Relaxed structures: Cd2HgTe3

In Cd2HgTe3, one Te atom in 12 (next to 3 Cd and 1 Hg) was replaced by P or Se. All runs used one cell of 24 atoms, in which the atoms and the lattice relaxed.

Cd2HgTe3 (P3m1), relaxed in LDA (CP2K):
{"group": "P3m1", "cell": {"a": 4.569, "c": 11.169}, "sites": [["Cd", "1b", "1/3", "2/3", 0.3332], ["Cd", "1c", "2/3", "1/3", 0.6661], ["Hg", "1a", 0, 0, 0], ["Te", "1a", 0, 0, 0.2508], ["Te", "1b", "1/3", "2/3", 0.5836], ["Te", "1c", "2/3", "1/3", 0.9161]]}

P substituting for Te (next to 3 Cd and 1 Hg) in Cd2HgTe3 (P3m1), 1 in 12, relaxed in r2SCAN (VASP):
{"group": "P3m1", "cell": {"a": 9.164, "c": 11.32}, "sites": [["Cd", "1b", "1/3", "2/3", 0.3303], ["Cd", "1c", "2/3", "1/3", 0.664], ["Cd", "3d", 0.1651, 0.3302, 0.6666], ["Cd", "3d", 0.3053, 0.1526, 0.3237], ["Hg", "1a", 0, 0, 0.0432], ["Hg", "3d", 0.0061, 0.5031, 0.0009], ["P", "1a", 0, 0, 0.2587], ["Te", "1b", "1/3", "2/3", 0.5833], ["Te", "1c", "2/3", "1/3", 0.9143], ["Te", "3d", 0.1613, 0.3227, 0.9171], ["Te", "3d", 0.3332, 0.1666, 0.5769], ["Te", "3d", 0.5021, 0.0042, 0.2502]]}

P substituting for Te (next to 3 Cd and 1 Hg) in Cd2HgTe3 (P3m1), 1 in 12, relaxed in PBEsol (VASP):
{"group": "P3m1", "cell": {"a": 9.077, "c": 11.207}, "sites": [["Cd", "1b", "1/3", "2/3", 0.3303], ["Cd", "1c", "2/3", "1/3", 0.6637], ["Cd", "3d", 0.1652, 0.3303, 0.6669], ["Cd", "3d", 0.305, 0.1525, 0.3239], ["Hg", "1a", 0, 0, 0.0401], ["Hg", "3d", 0.0053, 0.5026, 0.0013], ["P", "1a", 0, 0, 0.2574], ["Te", "1b", "1/3", "2/3", 0.5832], ["Te", "1c", "2/3", "1/3", 0.9141], ["Te", "3d", 0.1615, 0.323, 0.9173], ["Te", "3d", 0.333, 0.1665, 0.5768], ["Te", "3d", 0.5024, 0.0047, 0.2508]]}

P substituting for Te (next to 3 Cd and 1 Hg) in Cd2HgTe3 (P3m1), 1 in 12, relaxed in LDA (CP2K):
{"group": "P3m1", "cell": {"a": 9.016, "c": 11.13}, "sites": [["Cd", "1b", "1/3", "2/3", 0.3308], ["Cd", "1c", "2/3", "1/3", 0.6637], ["Cd", "3d", 0.165, 0.3301, 0.667], ["Cd", "3d", 0.3053, 0.1526, 0.3238], ["Hg", "1a", 0, 0, 0.0396], ["Hg", "3d", 0.0052, 0.5026, 0.0013], ["P", "1a", 0, 0, 0.2571], ["Te", "1b", "1/3", "2/3", 0.5836], ["Te", "1c", "2/3", "1/3", 0.9142], ["Te", "3d", 0.1613, 0.3226, 0.9174], ["Te", "3d", 0.333, 0.1665, 0.5765], ["Te", "3d", 0.5023, 0.0046, 0.2509]]}

Se substituting for Te (next to 3 Cd and 1 Hg) in Cd2HgTe3 (P3m1), 1 in 12, relaxed in r2SCAN (VASP):
{"group": "P3m1", "cell": {"a": 9.241, "c": 11.294}, "sites": [["Cd", "1b", "1/3", "2/3", 0.3331], ["Cd", "1c", "2/3", "1/3", 0.6594], ["Cd", "3d", 0.1661, 0.3321, 0.6686], ["Cd", "3d", 0.3193, 0.1596, 0.3285], ["Hg", "1a", 0, 0, 0.0098], ["Hg", "3d", 0.5007, 0.0015, 0.0007], ["Se", "1a", 0, 0, 0.2517], ["Te", "1b", "1/3", "2/3", 0.5858], ["Te", "1c", "2/3", "1/3", 0.9116], ["Te", "3d", 0.1655, 0.331, 0.9196], ["Te", "3d", 0.3304, 0.1652, 0.5803], ["Te", "3d", 0.5007, 0.0015, 0.2518]]}

Se substituting for Te (next to 3 Cd and 1 Hg) in Cd2HgTe3 (P3m1), 1 in 12, relaxed in PBEsol (VASP):
{"group": "P3m1", "cell": {"a": 9.155, "c": 11.192}, "sites": [["Cd", "1b", "1/3", "2/3", 0.3333], ["Cd", "1c", "2/3", "1/3", 0.6597], ["Cd", "3d", 0.166, 0.3321, 0.6685], ["Cd", "3d", 0.3196, 0.1598, 0.3287], ["Hg", "1a", 0, 0, 0.0105], ["Hg", "3d", 0.5006, 0.0012, 0.0005], ["Se", "1a", 0, 0, 0.2516], ["Te", "1b", "1/3", "2/3", 0.5857], ["Te", "1c", "2/3", "1/3", 0.9117], ["Te", "3d", 0.1654, 0.3308, 0.9193], ["Te", "3d", 0.3305, 0.1653, 0.5804], ["Te", "3d", 0.5007, 0.0015, 0.2517]]}

Se substituting for Te (next to 3 Cd and 1 Hg) in Cd2HgTe3 (P3m1), 1 in 12, relaxed in LDA (CP2K):
{"group": "P3m1", "cell": {"a": 9.092, "c": 11.111}, "sites": [["Cd", "1b", "1/3", "2/3", 0.3335], ["Cd", "1c", "2/3", "1/3", 0.6596], ["Cd", "3d", 0.166, 0.332, 0.6685], ["Cd", "3d", 0.3198, 0.1599, 0.3286], ["Hg", "1a", 0, 0, 0.0126], ["Hg", "3d", 0.5004, 0.0009, 0], ["Se", "1a", 0, 0, 0.2522], ["Te", "1b", "1/3", "2/3", 0.586], ["Te", "1c", "2/3", "1/3", 0.9115], ["Te", "3d", 0.165, 0.3301, 0.9194], ["Te", "3d", 0.3305, 0.1652, 0.5803], ["Te", "3d", 0.5007, 0.0014, 0.2514]]}
